Relaxed structures: IrSn4

One point defect at a time was put into IrSn4: Sn vacancy; Ir vacancy; H interstitial. The perfect cell has 30 atoms. Its lattice was held, and the atoms relaxed.

IrSn4 (C2/m), relaxed in r2SCAN:
{"group": "C2/m", "cell": {"a": 8.974, "b": 8.974, "c": 5.769, "beta": 90.0}, "sites": [["Ir", "4g", 0, 0.25, 0], ["Sn", "4i", 0.0709, 0, 0.2576], ["Sn", "4i", 0.0709, 0.5, 0.7427], ["Sn", "8j", 0.2497, 0.3209, 0.2578]]}

IrSn4 (C2/m), relaxed in PBEsol:
{"group": "C2/m", "cell": {"a": 8.957, "b": 8.957, "c": 5.668, "beta": 90.0}, "sites": [["Ir", "4g", 0, 0.2499, 0], ["Sn", "4i", 0.0755, 0, 0.2558], ["Sn", "4i", 0.0756, 0.5, 0.7445], ["Sn", "8j", 0.2498, 0.3255, 0.2561]]}

A neutral Sn vacancy in IrSn4 (C2/m), 30-atom cell, relaxed in r2SCAN:
29
Lattice="6.3455 0 5.7695 0 6.3455 5.7695 -6.3455 -6.3455 5.7695" pbc="T T T"
Sn 2.115 1.165 4.232
Sn -1.167 2.064 4.275
Sn -1.941 -1.232 4.529
Ir -3.322 -3.276 5.649
Ir 0.115 0.124 5.674
Ir 6.309 0.019 5.774
Ir 3.159 3.191 5.792
Sn -4.207 -1.226 7.217
Sn 1.892 -1.186 7.24
Sn -1.93 1.007 7.249
Sn -5.261 -4.302 7.262
Sn 4.27 1.134 7.275
Sn 1.138 2.081 7.261
Sn -1.264 4.367 7.324
Sn 2.008 5.223 7.264
Sn -1.15 -4.256 10.022
Sn -5.219 -2.027 10.045
Sn 1.056 -2.013 9.98
Sn 2.051 1.12 10.014
Sn -1.984 -1.152 10.056
Sn -4.341 1.04 10.055
Sn -1.15 2.065 10.061
Sn 1.116 4.325 10.084
Sn 4.294 5.206 10.071
Ir 3.15 3.145 11.547
Ir 0.034 0.058 11.56
Sn -1.173 -1.923 13.033
Sn -1.987 1.31 12.986
Sn 1.33 1.867 13.073

A neutral Sn vacancy in IrSn4 (C2/m), 30-atom cell, relaxed in PBEsol:
29
Lattice="6.3334 0 5.6679 0 6.3334 5.6679 -6.3334 -6.3334 5.6679" pbc="T T T"
Sn 2.12 1.154 4.164
Sn -1.139 2.086 4.198
Sn -1.97 -1.195 4.453
Ir -3.301 -3.267 5.546
Ir 0.108 0.116 5.576
Ir 6.301 0.008 5.679
Ir 3.161 3.184 5.692
Sn -5.28 -4.263 7.112
Sn -4.177 -1.191 7.085
Sn 1.937 -1.144 7.114
Sn -1.968 0.995 7.107
Sn 4.226 1.087 7.14
Sn 1.105 2.111 7.131
Sn 2.062 5.256 7.128
Sn -1.194 4.307 7.188
Sn 1.037 -2.038 9.811
Sn -1.117 -4.235 9.861
Sn -5.23 -2.046 9.879
Sn -2.012 -1.124 9.866
Sn -4.305 1.013 9.874
Sn 2.08 1.083 9.856
Sn -1.128 2.072 9.884
Sn 1.101 4.296 9.906
Sn 4.255 5.219 9.903
Ir 0.03 0.045 11.355
Ir 3.149 3.137 11.355
Sn -1.125 -1.976 12.796
Sn -2.02 1.256 12.761
Sn 1.243 1.936 12.844

A neutral Ir vacancy in IrSn4 (C2/m), 30-atom cell, relaxed in r2SCAN:
{"group": "C2", "cell": {"a": 14.618, "b": 8.974, "c": 10.669, "beta": 95.13}, "sites": [["Ir", "2a", 0, 0.4978, 0], ["Ir", "4c", 0.1629, 0.5003, 0.6617], ["Ir", "4c", 0.1637, 0.0003, 0.6684], ["Sn", "4c", 0.0056, 0.5622, 0.2525], ["Sn", "4c", 0.0057, 0.9375, 0.2472], ["Sn", "4c", 0.0559, 0.2492, 0.6263], ["Sn", "4c", 0.065, 0.2421, 0.1264], ["Sn", "4c", 0.1022, 0.7527, 0.5318], ["Sn", "4c", 0.1083, 0.754, 0.0429], ["Sn", "4c", 0.166, 0.4255, 0.4112], ["Sn", "4c", 0.1662, 0.0694, 0.416], ["Sn", "4c", 0.1687, 0.4367, 0.9171], ["Sn", "4c", 0.1695, 0.0717, 0.9227], ["Sn", "4c", 0.2268, 0.7501, 0.7962], ["Sn", "4c", 0.227, 0.7494, 0.2939]]}

A neutral Ir vacancy in IrSn4 (C2/m), 30-atom cell, relaxed in PBEsol:
{"group": "C2", "cell": {"a": 14.447, "b": 8.957, "c": 10.599, "beta": 95.99}, "sites": [["Ir", "2a", 0, 0.4993, 0], ["Ir", "4c", 0.1637, 0.5002, 0.6628], ["Ir", "4c", 0.1643, 0.0001, 0.6678], ["Sn", "4c", 0.0041, 0.9277, 0.2467], ["Sn", "4c", 0.0044, 0.57, 0.252], ["Sn", "4c", 0.0549, 0.2493, 0.6305], ["Sn", "4c", 0.0607, 0.244, 0.1317], ["Sn", "4c", 0.1047, 0.7525, 0.5296], ["Sn", "4c", 0.1099, 0.7539, 0.0372], ["Sn", "4c", 0.1658, 0.4221, 0.4121], ["Sn", "4c", 0.166, 0.0742, 0.416], ["Sn", "4c", 0.167, 0.0768, 0.9217], ["Sn", "4c", 0.1684, 0.4302, 0.9177], ["Sn", "4c", 0.2255, 0.7495, 0.2978], ["Sn", "4c", 0.2257, 0.7501, 0.8001]]}

A neutral H interstitial in IrSn4 (C2/m), 30-atom cell, relaxed in r2SCAN:
31
Lattice="6.3455 0 5.7695 0 6.3455 5.7695 -6.3455 -6.3455 5.7695" pbc="T T T"
Sn -1.984 -1.203 4.194
Sn 1.999 1.198 4.245
Sn -1.178 1.972 4.202
Ir -3.178 -3.172 5.722
Ir -0.012 -0.024 5.718
Ir 3.18 3.18 5.904
Sn -5.255 -4.245 7.18
Sn -1.11 -2.08 7.197
Sn -4.243 -1.088 7.182
Sn 2.069 -1.117 7.161
Sn 4.29 0.98 7.207
Sn -2.106 1.081 7.171
Sn 0.991 2.031 7.201
Sn -1.09 4.233 7.155
Sn 2.053 5.365 7.216
H 3.168 3.181 7.494
Sn -1.187 -4.332 10.017
Sn -5.144 -1.998 10.015
Sn 1.183 -1.982 9.977
Sn -1.999 -1.174 10.019
Sn -4.343 1.179 9.976
Sn 1.987 1.178 9.965
Sn -1.186 1.994 9.979
Sn 1.165 4.343 9.964
Sn 4.353 5.181 9.975
Ir 0.012 0.02 11.5
Ir 3.171 3.166 11.467
Sn -0.988 -2.032 12.99
Sn -2.066 1.119 12.959
Sn 1.101 2.082 12.957
Ir 0.002 0.002 17.256

A neutral H interstitial in IrSn4 (C2/m), 30-atom cell, relaxed in PBEsol:
31
Lattice="6.3334 0 5.6679 0 6.3334 5.6679 -6.3334 -6.3334 5.6679" pbc="T T T"
Sn -2.05 -1.132 4.133
Sn -1.105 2.041 4.145
Sn 2.061 1.126 4.186
Ir -3.17 -3.166 5.604
Ir -0.014 -0.025 5.596
Ir 3.172 3.174 5.774
Sn 2.062 -1.117 7.03
Sn -2.1 1.081 7.037
Sn -1.094 4.228 7.024
Sn -5.24 -4.242 7.053
Sn -1.11 -2.073 7.066
Sn -4.239 -1.091 7.055
Sn 4.288 0.991 7.073
Sn 0.997 2.022 7.07
Sn 2.046 5.344 7.08
H 3.163 3.175 7.382
Sn 1.117 -2.043 9.816
Sn -4.274 1.117 9.814
Sn 2.053 1.109 9.804
Sn -1.12 2.053 9.816
Sn 1.101 4.271 9.8
Sn 4.279 5.234 9.811
Sn -1.118 -4.26 9.855
Sn -5.204 -2.065 9.858
Sn -2.058 -1.107 9.856
Ir 3.164 3.161 11.244
Ir 0.013 0.019 11.279
Sn -2.059 1.118 12.725
Sn 1.101 2.077 12.72
Sn -0.998 -2.026 12.755
Ir 0.003 0.002 16.932
